CoAgNi2Ge4 (Pm)

This crystal was built from CoPdNi2Ge4 (Pm; itself made from NiGe by substitution) by replacing Pd by Ag.

Method
PBEsol: plane-wave DFT (VASP), gave the structure
MACE-MPA-0: machine-learned potential, relaxed for itself

Computing times, on virtual CPUs of a shared server
Method | k-points | One run
PBEsol (VASP) | 7×11×6 | 1.8 min on 4 CPUs
MACE-MPA-0 | n/a | under 1 s on 1 CPU
One run is the wall time to compute the 8-atom cell from scratch, at fixed geometry with those k-points, plus any analysis of its bands, orbitals and charges, which differs between methods.

The density of states is a broadened average over interpolated bands, and can be 20% or more from the value at the Fermi level itself. The properties listed below are for a state with no moment on Co or Ni.

Structure
The crystal is monoclinic (Pm). Its primitive cell in fractional coordinates:
a, b, c = 5.475, 3.491, 5.914 Å; α, β, γ = 90°, 89.38°, 90°
Co 0.4984 0.5 0.3178
Ni 0.5194 0 0.6933
Ni 0.9999 0 0.8033
Ge 0.6519 0 0.081
Ge 0.3201 0.5 0.893
Ge 0.2178 0 0.4324
Ge 0.8023 0.5 0.5973
Ag 0.9903 0.5 0.182

Stability
At 0 K, MACE-MPA-0 finds no imaginary vibration in a supercell of 64 atoms.

Properties
Property | Method and value
Formation energy (eV/atom) | PBEsol gives −0.183, MACE-MPA-0 gives −0.105
Volume per atom (Å³) | PBEsol gives 14.13, MACE-MPA-0 gives 14.81
Bulk modulus (GPa) | MACE-MPA-0 gives 105
Density of states at E_F (states/eV per atom) | PBEsol gives 0.35

It has no band gap in PBEsol, and the states at the Fermi level are mainly Ni d and Co d.